Computed properties of FeMg3S2Se2 (Cmm2)

This crystal was modelled from FeNi3S2Se2 (Cmm2) by replacing Ni by Mg.

PBEsol: plane-wave DFT (Quantum ESPRESSO), gave the structure
MACE-MPA-0: machine-learned potential, relaxed for itself
r2SCAN: meta-GGA DFT (GPAW), at the PBEsol geometry

Computing times, on virtual CPUs of a shared Intel Xeon server
Method | k-points | One run
PBEsol (Quantum ESPRESSO) | 7×7×7 | 2.2 min on 16 CPUs
r2SCAN (GPAW) | 7×7×7 | not given
MACE-MPA-0 | n/a | under 1 s on 1 CPU
PBEsol+DMFT (w2dynamics) | 6×6×6 | not given
One run is the wall time to compute the 8-atom cell from scratch, at fixed geometry with those k-points, plus any analysis of its bands, orbitals and charges, which differs between methods. DMFT's k-points and times are for primitive cells, which can have fewer atoms, and one run covers its bands and all the iterations of its loop.

The formation energy's elemental references include the S8 molecule. The density of states is a broadened average over interpolated bands, and can be 20% or more from the value at the Fermi level itself. The spins were started parallel, and another order may lie lower. A review of the runs doubts the density of states, as the average over energy may be far from the value at the Fermi level itself, and can even change the other way.

data_FeMg3S2Se2
_symmetry_space_group_name_H-M 'Cmm2'
_symmetry_Int_Tables_number 35
_cell_length_a 8.202
_cell_length_b 8.55
_cell_length_c 5.913
_cell_angle_alpha 90
_cell_angle_beta 90
_cell_angle_gamma 90
loop_
_atom_site_label
_atom_site_fract_x
_atom_site_fract_y
_atom_site_fract_z
S1 0 0.2201 0.741
Fe1 0 0 0.5084
Mg1 0 0 0.0078
Mg2 0.25 0.25 0.5194
Se1 0.2494 0 0.273

At 0 K, MACE-MPA-0 finds no imaginary vibration in a supercell of 64 atoms.

Band gap (eV): PBEsol gives 0.00, r2SCAN gives 0.35
Formation energy (eV/atom): PBEsol gives −0.883, MACE-MPA-0 gives −0.939
Spin moment per atom (μB): PBEsol gives 0.50, r2SCAN gives 0.50
Volume per atom (Å³): PBEsol gives 25.92, MACE-MPA-0 gives 26.90
Bulk modulus (GPa): MACE-MPA-0 gives 22
Density of states at E_F (states/eV per atom): PBEsol gives 0.58

It has no band gap in PBEsol, and the states at the Fermi level are mainly Fe d. The hybrid HSE06 in the program VASP has no result, as it failed a test of convergence. Dynamical mean-field theory (PBEsol+DMFT in w2dynamics; U = 6.6 eV and J = 0.82 eV on Fe d; a static U of 3 eV on S p and 3 eV on Se p) describes the paramagnet at 600 K. Such results depend on U and J, and a gap is typically 0.6 eV off. The paramagnet is an insulator, whose states are 57% Fe d just below the gap and 78% just above. It has a gap of about 0.4 eV and unscreened d moments of up to 3.3 μB.